Relaxed structures: PtCoGe

Films of PtCoGe with (11-20) faces were cut to different thicknesses. Each has the bulk's composition, and bare surfaces. Indices refer to the conventional cell of the ordered crystal (P3m1). The in-plane lattice was held at the bulk's, and all atoms relaxed.

The (11-20) surface of PtCoGe (P3m1), 4.0 Å film, spin-polarized, relaxed in PBEsol:
12
Lattice="5.7034 0 0 0 6.9963 0 0 0 15.0197" pbc="T T F"
Ge 4.403 6.064 6.334
Ge 1.269 3.354 6.366
Pt 3.781 3.532 6.447
Co 2.745 1.106 6.5
Co 2.031 5.717 6.643
Pt 0.03 1.216 6.842
Pt 0.03 4.714 8.178
Co 2.031 2.219 8.377
Co 2.745 4.604 8.52
Pt 3.781 0.034 8.573
Ge 4.403 2.566 8.685
Ge 1.269 6.852 8.654

The (11-20) surface of PtCoGe (P3m1), 4.0 Å film, spin-polarized, relaxed in r2SCAN (doubtful):
12
Lattice="6.1964 0 0 0 6.9229 0 0 0 15.0197" pbc="T T F"
Ge 1.413 3.039 6.082
Pt 3.84 3.695 6.38
Co 3.002 1.171 6.459
Ge 4.754 6.075 6.573
Co 2.221 5.816 6.668
Pt 0.261 0.972 7.218
Pt 0.261 4.434 7.802
Co 2.221 2.354 8.351
Ge 4.754 2.613 8.447
Pt 3.84 0.234 8.64
Co 3.002 4.632 8.561
Ge 1.413 6.501 8.937

The (11-20) surface of PtCoGe (P3m1), 6.1 Å film, spin-polarized, relaxed in PBEsol:
18
Lattice="5.7034 0 0 0 6.9963 0 0 0 17.0394" pbc="T T F"
Ge 4.308 6.201 6.032
Ge 1.184 3.434 6.403
Pt 4.205 3.723 6.439
Co 2.718 1.261 6.717
Co 2.144 5.608 6.728
Pt 5.62 1.207 6.75
Co 1.578 2.302 8.52
Ge 4.075 2.254 8.52
Co 2.763 4.29 8.52
Pt 0.198 4.68 8.52
Pt 3.921 6.638 8.52
Ge 1.288 6.931 8.52
Pt 5.62 1.207 10.289
Co 2.718 1.261 10.322
Co 2.144 5.608 10.312
Ge 1.184 3.434 10.636
Pt 4.205 3.723 10.601
Ge 4.308 6.201 11.007

The (11-20) surface of PtCoGe (P3m1), 6.1 Å film, spin-polarized, relaxed in r2SCAN:
18
Lattice="6.1964 0 0 0 6.9229 0 0 0 17.0394" pbc="T T F"
Ge 4.657 6.143 6.058
Ge 1.018 3.422 6.455
Pt 4.659 3.687 6.557
Co 2.951 1.175 6.702
Co 2.378 5.502 6.654
Pt 6.167 1.13 6.878
Ge 4.375 2.223 8.52
Co 1.773 2.342 8.52
Co 2.989 4.288 8.52
Pt 0.3 4.784 8.52
Pt 4.23 6.592 8.52
Ge 1.537 6.883 8.52
Pt 6.167 1.13 10.161
Co 2.951 1.175 10.338
Co 2.378 5.502 10.385
Pt 4.659 3.687 10.483
Ge 1.018 3.422 10.585
Ge 4.657 6.143 10.982

The (11-20) surface of PtCoGe (P3m1), 8.1 Å film, spin-polarized, relaxed in PBEsol:
24
Lattice="5.7034 0 0 0 6.9963 0 0 0 19.0591" pbc="T T F"
Ge 4.3 6.287 6.045
Ge 1.479 3.334 6.416
Pt 3.994 3.807 6.432
Pt 5.638 1.405 6.638
Co 2.129 5.626 6.743
Co 2.695 1.101 6.757
Ge 3.948 2.288 8.372
Pt 0.192 4.52 8.357
Ge 1.219 6.958 8.398
Co 1.534 2.288 8.648
Pt 4.335 6.805 8.555
Co 2.757 4.556 8.707
Co 2.757 1.058 10.352
Co 1.534 5.786 10.411
Pt 4.335 3.306 10.504
Pt 0.192 1.022 10.702
Ge 1.219 3.46 10.661
Ge 3.948 5.786 10.687
Co 2.129 2.128 12.316
Co 2.695 4.599 12.302
Pt 5.638 4.903 12.421
Pt 3.994 0.309 12.627
Ge 1.479 6.832 12.644
Ge 4.3 2.789 13.014
